Relaxed structures: AlAs

Biaxial strain was applied to AlAs in the (110) plane. Positive strain is tensile. The atoms and the rest of the lattice relaxed, so that the only stress is the imposed one.

AlAs (F-43m), relaxed in rSCAN (VASP):
{"group": "F-43m", "cell": {"a": 5.675}, "sites": [["Al", "4a", 0, 0, 0], ["As", "4c", 0.25, 0.25, 0.25]]}

AlAs (F-43m), relaxed in TM (VASP):
{"group": "F-43m", "cell": {"a": 5.656}, "sites": [["Al", "4a", 0, 0, 0], ["As", "4c", 0.25, 0.25, 0.25]]}

AlAs (F-43m), -0.75% biaxial strain in the (110) plane, relaxed in r2SCAN (our DFT code):
{"group": "Imm2", "cell": {"a": 3.985, "b": 4.033, "c": 5.635}, "sites": [["Al", "2a", 0, 0, 0.9991], ["As", "2b", 0, 0.5, 0.7509]]}

AlAs (F-43m), -0.75% biaxial strain in the (110) plane, relaxed in LDA (VASP):
{"group": "Imm2", "cell": {"a": 3.962, "b": 4.012, "c": 5.603}, "sites": [["Al", "2a", 0, 0, 0.999], ["As", "2b", 0, 0.5, 0.751]]}

AlAs (F-43m), -0.75% biaxial strain in the (110) plane, relaxed in rSCAN (VASP):
{"group": "Imm2", "cell": {"a": 3.983, "b": 4.031, "c": 5.632}, "sites": [["Al", "2a", 0, 0, 0.9991], ["As", "2b", 0, 0.5, 0.7509]]}

AlAs (F-43m), -0.75% biaxial strain in the (110) plane, relaxed in TM (VASP):
{"group": "Imm2", "cell": {"a": 3.97, "b": 4.02, "c": 5.614}, "sites": [["Al", "2a", 0, 0, 0.001], ["As", "2b", 0, 0.5, 0.249]]}

AlAs (F-43m), +0.75% biaxial strain in the (110) plane, relaxed in r2SCAN (our DFT code):
{"group": "Imm2", "cell": {"a": 3.998, "b": 4.045, "c": 5.721}, "sites": [["Al", "2a", 0, 0, 0.9992], ["As", "2b", 0, 0.5, 0.7508]]}

AlAs (F-43m), +0.75% biaxial strain in the (110) plane, relaxed in LDA (VASP):
{"group": "Imm2", "cell": {"a": 3.973, "b": 4.022, "c": 5.688}, "sites": [["Al", "2a", 0, 0, 0.9991], ["As", "2b", 0, 0.5, 0.7509]]}

AlAs (F-43m), +0.75% biaxial strain in the (110) plane, relaxed in rSCAN (VASP):
{"group": "Imm2", "cell": {"a": 3.996, "b": 4.043, "c": 5.718}, "sites": [["Al", "2a", 0, 0, 0.9992], ["As", "2b", 0, 0.5, 0.7508]]}

AlAs (F-43m), +0.75% biaxial strain in the (110) plane, relaxed in TM (VASP):
{"group": "Imm2", "cell": {"a": 3.98, "b": 4.03, "c": 5.699}, "sites": [["Al", "2a", 0, 0, 0.0009], ["As", "2b", 0, 0.5, 0.2491]]}

AlAs (F-43m), +1.5% biaxial strain in the (110) plane, relaxed in r2SCAN (our DFT code):
{"group": "Imm2", "cell": {"a": 3.983, "b": 4.075, "c": 5.763}, "sites": [["Al", "2a", 0, 0, 0.9985], ["As", "2b", 0, 0.5, 0.7515]]}

AlAs (F-43m), +1.5% biaxial strain in the (110) plane, relaxed in LDA (VASP):
{"group": "Imm2", "cell": {"a": 3.956, "b": 4.052, "c": 5.73}, "sites": [["Al", "2a", 0, 0, 0.9983], ["As", "2b", 0, 0.5, 0.7517]]}

AlAs (F-43m), +1.5% biaxial strain in the (110) plane, relaxed in rSCAN (VASP):
{"group": "Imm2", "cell": {"a": 3.981, "b": 4.073, "c": 5.76}, "sites": [["Al", "2a", 0, 0, 0.9985], ["As", "2b", 0, 0.5, 0.7515]]}

AlAs (F-43m), +1.5% biaxial strain in the (110) plane, relaxed in TM (VASP):
{"group": "Imm2", "cell": {"a": 3.962, "b": 4.06, "c": 5.741}, "sites": [["Al", "2a", 0, 0, 0.9982], ["As", "2b", 0, 0.5, 0.7518]]}

AlAs (F-43m), +1.5% biaxial strain in the (110) plane, other dimensions held, relaxed in r2SCAN (our DFT code):
{"group": "Imm2", "cell": {"a": 4.015, "b": 4.075, "c": 5.763}, "sites": [["Al", "2a", 0, 0, 0.9991], ["As", "2b", 0, 0.5, 0.7509]]}

AlAs (F-43m), +1.5% biaxial strain in the (110) plane, other dimensions held, relaxed in LDA (VASP):
{"group": "Imm2", "cell": {"a": 3.992, "b": 4.052, "c": 5.73}, "sites": [["Al", "2a", 0, 0, 0.999], ["As", "2b", 0, 0.5, 0.751]]}

AlAs (F-43m), +1.5% biaxial strain in the (110) plane, other dimensions held, relaxed in rSCAN (VASP):
{"group": "Imm2", "cell": {"a": 4.013, "b": 4.073, "c": 5.76}, "sites": [["Al", "2a", 0, 0, 0.9991], ["As", "2b", 0, 0.5, 0.7509]]}

AlAs (F-43m), +1.5% biaxial strain in the (110) plane, other dimensions held, relaxed in TM (VASP):
{"group": "Imm2", "cell": {"a": 4.0, "b": 4.06, "c": 5.741}, "sites": [["Al", "2a", 0, 0, 0.9989], ["As", "2b", 0, 0.5, 0.7511]]}
